Relaxed structures: Pb2HfZrO6

Hydrostatic pressure was applied to Pb2HfZrO6. The atoms and the lattice relaxed at each pressure.

Pb2HfZrO6 (P4/mmm), at 2 GPa, relaxed in PBEsol (VASP):
{"group": "P4/mmm", "cell": {"a": 4.109, "c": 8.221}, "sites": [["Hf", "1a", 0, 0, 0], ["O", "2e", 0, 0.5, 0.5], ["O", "2f", 0, 0.5, 0], ["O", "2g", 0, 0, 0.2483], ["Pb", "2h", 0.5, 0.5, 0.2487], ["Zr", "1b", 0, 0, 0.5]]}

Pb2HfZrO6 (P4/mmm), at 4 GPa, relaxed in PBEsol (VASP):
{"group": "P4/mmm", "cell": {"a": 4.095, "c": 8.192}, "sites": [["Hf", "1a", 0, 0, 0], ["O", "2e", 0, 0.5, 0.5], ["O", "2f", 0, 0.5, 0], ["O", "2g", 0, 0, 0.2484], ["Pb", "2h", 0.5, 0.5, 0.2487], ["Zr", "1b", 0, 0, 0.5]]}

Pb2HfZrO6 (P4/mmm), at 6 GPa, relaxed in PBEsol (VASP):
{"group": "P4/mmm", "cell": {"a": 4.081, "c": 8.164}, "sites": [["Hf", "1a", 0, 0, 0], ["O", "2e", 0, 0.5, 0.5], ["O", "2f", 0, 0.5, 0], ["O", "2g", 0, 0, 0.2484], ["Pb", "2h", 0.5, 0.5, 0.2488], ["Zr", "1b", 0, 0, 0.5]]}
